Relaxed structures: VMnAl2

In VMnAl2, every Al atom was replaced by Si, Ga or In. Each began in the structure of VMnAl2, and the atoms and the lattice relaxed within its symmetry.

VMnAl2 (F-43m), relaxed in SG4 (VASP):
{"group": "F-43m", "cell": {"a": 5.87}, "sites": [["Al", "4b", 0, 0, 0.5], ["Al", "4d", 0.25, 0.25, 0.75], ["Mn", "4c", 0.25, 0.25, 0.25], ["V", "4a", 0, 0, 0]]}

VMnAl2 (F-43m), relaxed in LDA (VASP):
{"group": "F-43m", "cell": {"a": 5.816}, "sites": [["Al", "4b", 0, 0, 0.5], ["Al", "4d", 0.25, 0.25, 0.75], ["Mn", "4c", 0.25, 0.25, 0.25], ["V", "4a", 0, 0, 0]]}

VMnAl2 (F-43m), relaxed in rSCAN (VASP):
{"group": "F-43m", "cell": {"a": 5.871}, "sites": [["Al", "4b", 0, 0, 0.5], ["Al", "4c", 0.25, 0.25, 0.25], ["Mn", "4d", 0.25, 0.25, 0.75], ["V", "4a", 0, 0, 0]]}

VMnSi2 (F-43m), spin-polarized, unstable to distortion according to a learned potential, relaxed in PBEsol (our DFT code):
{"group": "F-43m", "cell": {"a": 5.732}, "sites": [["Mn", "4c", 0.25, 0.25, 0.25], ["Si", "4b", 0, 0, 0.5], ["Si", "4d", 0.25, 0.25, 0.75], ["V", "4a", 0, 0, 0]]}

VMnSi2 (F-43m), spin-polarized, unstable to distortion according to a learned potential, relaxed in LDA (VASP):
{"group": "F-43m", "cell": {"a": 5.69}, "sites": [["Mn", "4d", 0.25, 0.25, 0.75], ["Si", "4b", 0, 0, 0.5], ["Si", "4c", 0.25, 0.25, 0.25], ["V", "4a", 0, 0, 0]]}

VMnSi2 (F-43m), spin-polarized, unstable to distortion according to a learned potential, relaxed in rSCAN (VASP) (doubtful):
{"group": "F-43m", "cell": {"a": 5.872}, "sites": [["Mn", "4d", 0.25, 0.25, 0.75], ["Si", "4b", 0, 0, 0.5], ["Si", "4c", 0.25, 0.25, 0.25], ["V", "4a", 0, 0, 0]]}

VMnGa2 (F-43m), unstable to distortion according to a learned potential, relaxed in PBEsol (our DFT code):
{"group": "F-43m", "cell": {"a": 5.866}, "sites": [["Ga", "4b", 0, 0, 0.5], ["Ga", "4d", 0.25, 0.25, 0.75], ["Mn", "4c", 0.25, 0.25, 0.25], ["V", "4a", 0, 0, 0]]}

VMnGa2 (F-43m), unstable to distortion according to a learned potential, relaxed in SG4 (VASP):
{"group": "F-43m", "cell": {"a": 5.875}, "sites": [["Ga", "4b", 0, 0, 0.5], ["Ga", "4d", 0.25, 0.25, 0.75], ["Mn", "4c", 0.25, 0.25, 0.25], ["V", "4a", 0, 0, 0]]}

VMnGa2 (F-43m), unstable to distortion according to a learned potential, relaxed in LDA (VASP):
{"group": "F-43m", "cell": {"a": 5.811}, "sites": [["Ga", "4b", 0, 0, 0.5], ["Ga", "4d", 0.25, 0.25, 0.75], ["Mn", "4c", 0.25, 0.25, 0.25], ["V", "4a", 0, 0, 0]]}

VMnGa2 (F-43m), unstable to distortion according to a learned potential, relaxed in rSCAN (VASP) (doubtful: a missing or small moment may come from starting with too little spin, or none):
{"group": "F-43m", "cell": {"a": 5.889}, "sites": [["Ga", "4b", 0, 0, 0.5], ["Ga", "4d", 0.25, 0.25, 0.75], ["Mn", "4c", 0.25, 0.25, 0.25], ["V", "4a", 0, 0, 0]]}

VMnGa2 (F-43m), unstable to distortion according to a learned potential, relaxed in HISS (our DFT code) (doubtful: a missing or small moment may come from starting with too little spin, or none):
{"group": "F-43m", "cell": {"a": 5.837}, "sites": [["Ga", "4b", 0, 0, 0.5], ["Ga", "4c", 0.25, 0.25, 0.25], ["Mn", "4d", 0.25, 0.25, 0.75], ["V", "4a", 0, 0, 0]]}

VMnGa2 (F-43m), unstable to distortion according to a learned potential, relaxed in HSE06 (our DFT code) (doubtful: a missing or small moment may come from starting with too little spin, or none):
{"group": "F-43m", "cell": {"a": 5.867}, "sites": [["Ga", "4b", 0, 0, 0.5], ["Ga", "4c", 0.25, 0.25, 0.25], ["Mn", "4d", 0.25, 0.25, 0.75], ["V", "4a", 0, 0, 0]]}

VMnIn2 (F-43m), spin-polarized, unstable to distortion according to a learned potential, relaxed in PBEsol (our DFT code) (doubtful):
{"group": "F-43m", "cell": {"a": 6.505}, "sites": [["In", "4b", 0, 0, 0.5], ["In", "4c", 0.25, 0.25, 0.25], ["Mn", "4d", 0.25, 0.25, 0.75], ["V", "4a", 0, 0, 0]]}

VMnIn2 (F-43m), spin-polarized, unstable to distortion according to a learned potential, relaxed in LDA (VASP) (doubtful):
{"group": "F-43m", "cell": {"a": 6.368}, "sites": [["In", "4b", 0, 0, 0.5], ["In", "4d", 0.25, 0.25, 0.75], ["Mn", "4c", 0.25, 0.25, 0.25], ["V", "4a", 0, 0, 0]]}

VMnIn2 (F-43m), spin-polarized, unstable to distortion according to a learned potential, relaxed in rSCAN (VASP):
{"group": "F-43m", "cell": {"a": 6.808}, "sites": [["In", "4b", 0, 0, 0.5], ["In", "4d", 0.25, 0.25, 0.75], ["Mn", "4c", 0.25, 0.25, 0.25], ["V", "4a", 0, 0, 0]]}

VMnIn2 (F-43m), spin-polarized, unstable to distortion according to a learned potential, relaxed in HISS (our DFT code):
{"group": "F-43m", "cell": {"a": 6.974}, "sites": [["In", "4b", 0, 0, 0.5], ["In", "4c", 0.25, 0.25, 0.25], ["Mn", "4d", 0.25, 0.25, 0.75], ["V", "4a", 0, 0, 0]]}

VMnIn2 (F-43m), spin-polarized, unstable to distortion according to a learned potential, relaxed in HSE06 (our DFT code):
{"group": "F-43m", "cell": {"a": 6.954}, "sites": [["In", "4b", 0, 0, 0.5], ["In", "4d", 0.25, 0.25, 0.75], ["Mn", "4c", 0.25, 0.25, 0.25], ["V", "4a", 0, 0, 0]]}

VMnGa2 (F-43m), held on the lattice of VMnAl2, spin-polarized, relaxed in r2SCAN (our DFT code) (doubtful):
{"group": "F-43m", "cell": {"a": 5.877}, "sites": [["Ga", "4b", 0, 0, 0.5], ["Ga", "4d", 0.25, 0.25, 0.75], ["Mn", "4c", 0.25, 0.25, 0.25], ["V", "4a", 0, 0, 0]]}

VMnGa2 (F-43m), held on the lattice of VMnAl2, spin-polarized, relaxed in PBEsol (our DFT code):
{"group": "F-43m", "cell": {"a": 5.863}, "sites": [["Ga", "4b", 0, 0, 0.5], ["Ga", "4c", 0.25, 0.25, 0.25], ["Mn", "4d", 0.25, 0.25, 0.75], ["V", "4a", 0, 0, 0]]}

VMnGa2 (F-43m), held on the lattice of VMnAl2, spin-polarized, relaxed in LDA (VASP):
{"group": "F-43m", "cell": {"a": 5.816}, "sites": [["Ga", "4b", 0, 0, 0.5], ["Ga", "4d", 0.25, 0.25, 0.75], ["Mn", "4c", 0.25, 0.25, 0.25], ["V", "4a", 0, 0, 0]]}

VMnGa2 (F-43m), held on the lattice of VMnAl2, spin-polarized, relaxed in rSCAN (VASP) (doubtful):
{"group": "F-43m", "cell": {"a": 5.871}, "sites": [["Ga", "4b", 0, 0, 0.5], ["Ga", "4d", 0.25, 0.25, 0.75], ["Mn", "4c", 0.25, 0.25, 0.25], ["V", "4a", 0, 0, 0]]}
